Computed properties of ZrSnPt3Se10 (P3m1)

The starting structure is that of PtSe2 (P-3m1), with 1/5 of the Pt replaced by Zr and 1/5 of the Pt replaced by Sn in one ordered arrangement.

Method
Our DFT code relaxed the cell in r2SCAN+D3(BJ), with our DFT code's soft PAW datasets, plane waves to 500 eV, Gaussian smearing of 0.1 eV. That geometry also served for vdW-DF3-opt1 (Quantum ESPRESSO). A copy was also relaxed with the hybrid HSE06+D3(BJ) (our DFT code) and rVV10 (our DFT code).

Computing times, on virtual CPUs of a shared AMD EPYC server
Method | k-points | One run
r2SCAN+D3(BJ) (our DFT code) | 9×9×1 | 1.8 min on 1 CPU
r2SCAN+D3(BJ) (VASP) | 9×9×1 | not given
rVV10 (our DFT code) | 9×9×1 | 70 s on 1 CPU
vdW-DF3-opt1 (Quantum ESPRESSO) | 9×9×1 | not given
r2SCAN+rVV10+SOC (our DFT code) | 9×9×1 | 89 s on 4 CPUs
HSE06+D3(BJ) (our DFT code) | 9×9×1 | 89 s on 8 CPUs
One run is the wall time to compute the 15-atom cell from scratch, at fixed geometry with those k-points, plus any analysis of its bands, orbitals and charges, which differs between methods.

HSE06+D3(BJ) (our DFT code): In tests on layered crystals, this functional made a layer's own lattice about 1% too small, and put the layers about 3% too close. HSE06+D3(BJ) tends to make a metal's bands too wide and its moments too large, so a GGA is often nearer to measurement. vdW-DF3-opt1 is a nonlocal van der Waals functional of the third generation, whose exchange and kernel were fitted together to molecular dimers. The density of states is a broadened average over interpolated bands, and can be 20% or more from the value at the Fermi level itself.

Properties
Property | r2SCAN+D3(BJ) | HSE06+D3(BJ) | rVV10 | vdW-DF3-opt1
Formation energy (eV/atom) | −0.667 | −0.677 | −0.534 | n/a
Volume per atom (Å³) | 22.81 | 21.12 | 23.65 | n/a
Density of states within 0.4 eV of E_F (states/eV per atom) | 0.13 | 0.09 | 0.23 | 0.20

It has no band gap in r2SCAN+D3(BJ), and the states at the Fermi level are mainly Se p and Zr d. It has none in HSE06+D3(BJ) either. The tight-binding model GFN1-xTB disagrees on the density of states within 0.4 eV of E_F, giving 0.56 states/eV per atom.

Structure
Trigonal, P3m1 (No. 156), with a = 3.755 Å, c = 28.023 Å
Se 1c (2/3, 1/3, 0.1376), 1b (1/3, 2/3, 0.0461), 1c (2/3, 1/3, 0.3318), 1b (1/3, 2/3, 0.2290), 1c (2/3, 1/3, 0.5536), 1b (1/3, 2/3, 0.4448), 1c (2/3, 1/3, 0.7716), 1b (1/3, 2/3, 0.6676), 1c (2/3, 1/3, 0.9547), 1b (1/3, 2/3, 0.8631)
Zr 1a (0, 0, 0.3885)
Sn 1a (0, 0, 0.6104)
Pt 1a (0, 0, 0.0004), 1a (0, 0, 0.1830), 1a (0, 0, 0.8176)